Relaxed structures: Co3Cu

Biaxial strain was applied to Co3Cu in the (110) plane. Positive strain is tensile. The atoms and the rest of the lattice relaxed, so that the only stress is the imposed one.

Co3Cu (I4/mmm), spin-polarized, relaxed in PBEsol (GPAW):
{"group": "I4/mmm", "cell": {"a": 3.505, "c": 6.991}, "sites": [["Co", "2b", 0, 0, 0.5], ["Co", "4d", 0, 0.5, 0.25], ["Cu", "2a", 0, 0, 0]]}

Co3Cu (I4/mmm), -1.6% biaxial strain in the (110) plane, spin-polarized, relaxed in PBEsol (GPAW):
{"group": "Fmmm", "cell": {"a": 4.877, "b": 5.029, "c": 6.879}, "sites": [["Co", "4b", 0, 0, 0.5], ["Co", "8f", 0.25, 0.25, 0.25], ["Cu", "4a", 0, 0, 0]]}

Co3Cu (I4/mmm), -0.8% biaxial strain in the (110) plane, spin-polarized, relaxed in PBEsol (GPAW):
{"group": "Fmmm", "cell": {"a": 4.917, "b": 4.991, "c": 6.935}, "sites": [["Co", "4b", 0, 0, 0.5], ["Co", "8f", 0.25, 0.25, 0.25], ["Cu", "4a", 0, 0, 0]]}

Co3Cu (I4/mmm), +0.8% biaxial strain in the (110) plane, spin-polarized, relaxed in PBEsol (GPAW):
{"group": "Fmmm", "cell": {"a": 4.924, "b": 4.996, "c": 7.047}, "sites": [["Co", "4b", 0, 0, 0.5], ["Co", "8f", 0.25, 0.25, 0.25], ["Cu", "4a", 0, 0, 0]]}

Co3Cu (I4/mmm), +1.6% biaxial strain in the (110) plane, spin-polarized, relaxed in PBEsol (GPAW):
{"group": "Fmmm", "cell": {"a": 4.896, "b": 5.036, "c": 7.103}, "sites": [["Co", "4b", 0, 0, 0.5], ["Co", "8f", 0.25, 0.25, 0.25], ["Cu", "4a", 0, 0, 0]]}

Co3Cu (I4/mmm), +1.6% biaxial strain in the (110) plane, other dimensions held, spin-polarized, relaxed in PBEsol (GPAW):
{"group": "Fmmm", "cell": {"a": 4.956, "b": 5.036, "c": 7.103}, "sites": [["Co", "4b", 0, 0, 0.5], ["Co", "8f", 0.25, 0.25, 0.25], ["Cu", "4a", 0, 0, 0]]}
